Relaxed structures: AuCuSn2

In AuCuSn2, a fraction x of the Au atoms was replaced by Pd. Every composition used one cell of 12 atoms with 3 of these sites, and the atoms and the lattice relaxed.

PdAu2Cu3Sn6 (R3), relaxed in PBEsol (VASP):
{"group": "R3", "cell": {"a": 7.242, "c": 15.821}, "sites": [["Au", "3a", 0, 0, 0.4998], ["Au", "3a", 0, 0, 0.8292], ["Cu", "3a", 0, 0, 0.1706], ["Cu", "3a", 0, 0, 0.3309], ["Cu", "3a", 0, 0, 0.6653], ["Pd", "3a", 0, 0, 0.0031], ["Sn", "9b", 0.0013, 0.3279, 0.0796], ["Sn", "9b", 0.0081, 0.6672, 0.9208]]}

Pd2AuCu3Sn6 (R3), relaxed in PBEsol (VASP):
{"group": "R3", "cell": {"a": 7.146, "c": 15.845}, "sites": [["Au", "3a", 0, 0, 0.829], ["Cu", "3a", 0, 0, 0.1704], ["Cu", "3a", 0, 0, 0.3297], ["Cu", "3a", 0, 0, 0.6665], ["Pd", "3a", 0, 0, 0.0028], ["Pd", "3a", 0, 0, 0.5001], ["Sn", "9b", 0.0074, 0.6738, 0.2524], ["Sn", "9b", 0.0111, 0.3351, 0.0815]]}

PdCuSn2 (R3), relaxed in PBEsol (VASP):
{"group": "R3", "cell": {"a": 7.099, "c": 15.756}, "sites": [["Cu", "3a", 0, 0, 0.1708], ["Cu", "3a", 0, 0, 0.3298], ["Cu", "3a", 0, 0, 0.6654], ["Pd", "3a", 0, 0, 0.0051], ["Pd", "3a", 0, 0, 0.4993], ["Pd", "3a", 0, 0, 0.8299], ["Sn", "9b", 0.0001, 0.6676, 0.9178], ["Sn", "9b", 0.0005, 0.3355, 0.0821]]}
